Relaxed structures: ThCd2

The outermost plane of Th on both faces of a (11-20) film of ThCd2 was replaced by Y, Zr or La. The film has 9 atoms in its cell. They relaxed, at the in-plane lattice that an earlier step gave it.

A (11-20) film of ThCd2, about 8 Å thick, relaxed in PBEsol:
9
Lattice="8.674 0 0 0 3.3758 0 0 0 18.0238" pbc="T T F"
Cd 1.459 1.688 6.365
Cd 7.215 1.688 6.365
Th 4.337 0 6.645
Th 0 0 9.012
Cd 2.847 1.688 9.012
Cd 5.827 1.688 9.012
Th 4.337 0 11.379
Cd 1.459 1.688 11.659
Cd 7.215 1.688 11.659

A (11-20) film of ThCd2, about 8 Å thick, relaxed in r2SCAN:
9
Lattice="8.674 0 0 0 3.3758 0 0 0 18.0238" pbc="T T F"
Cd 1.456 1.688 6.287
Cd 7.218 1.688 6.287
Th 4.337 0 6.577
Th 0 0 9.012
Cd 2.854 1.688 9.012
Cd 5.82 1.688 9.012
Th 4.337 0 11.446
Cd 1.456 1.688 11.737
Cd 7.218 1.688 11.737

A (11-20) film of ThCd2, about 8 Å thick, with Y for the outermost Th, relaxed in PBEsol:
9
Lattice="8.674 0 0 0 3.3758 0 0 0 18.2942" pbc="T T F"
Cd 1.487 1.688 6.575
Cd 7.187 1.688 6.575
Y 4.337 0 6.84
Th 0 0 9.147
Cd 2.893 1.688 9.147
Cd 5.781 1.688 9.147
Y 4.337 0 11.454
Cd 1.487 1.688 11.719
Cd 7.187 1.688 11.719

A (11-20) film of ThCd2, about 8 Å thick, with Zr for the outermost Th, relaxed in PBEsol:
9
Lattice="8.674 0 0 0 3.3758 0 0 0 18.2942" pbc="T T F"
Cd 1.593 1.688 6.574
Cd 7.081 1.688 6.574
Zr 4.337 0 7.056
Th 0 0 9.147
Cd 2.903 1.688 9.147
Cd 5.771 1.688 9.147
Zr 4.337 0 11.239
Cd 1.593 1.688 11.72
Cd 7.081 1.688 11.72

A (11-20) film of ThCd2, about 8 Å thick, with La for the outermost Th, relaxed in PBEsol:
9
Lattice="8.674 0 0 0 3.3758 0 0 0 18.2942" pbc="T T F"
Cd 1.431 1.688 6.568
Cd 7.243 1.688 6.568
La 4.337 0 6.698
Th 0 0 9.147
Cd 2.881 1.688 9.147
Cd 5.793 1.688 9.147
La 4.337 0 11.596
Cd 1.431 1.688 11.727
Cd 7.243 1.688 11.727

A (11-20) film of ThCd2, about 8 Å thick, with La for the outermost Th, relaxed in r2SCAN:
9
Lattice="8.674 0 0 0 3.3758 0 0 0 18.2942" pbc="T T F"
Cd 1.431 1.688 6.493
Cd 7.243 1.688 6.493
La 4.337 0 6.621
Th 0 0 9.147
Cd 2.883 1.688 9.147
Cd 5.791 1.688 9.147
La 4.337 0 11.674
Cd 1.431 1.688 11.801
Cd 7.243 1.688 11.801
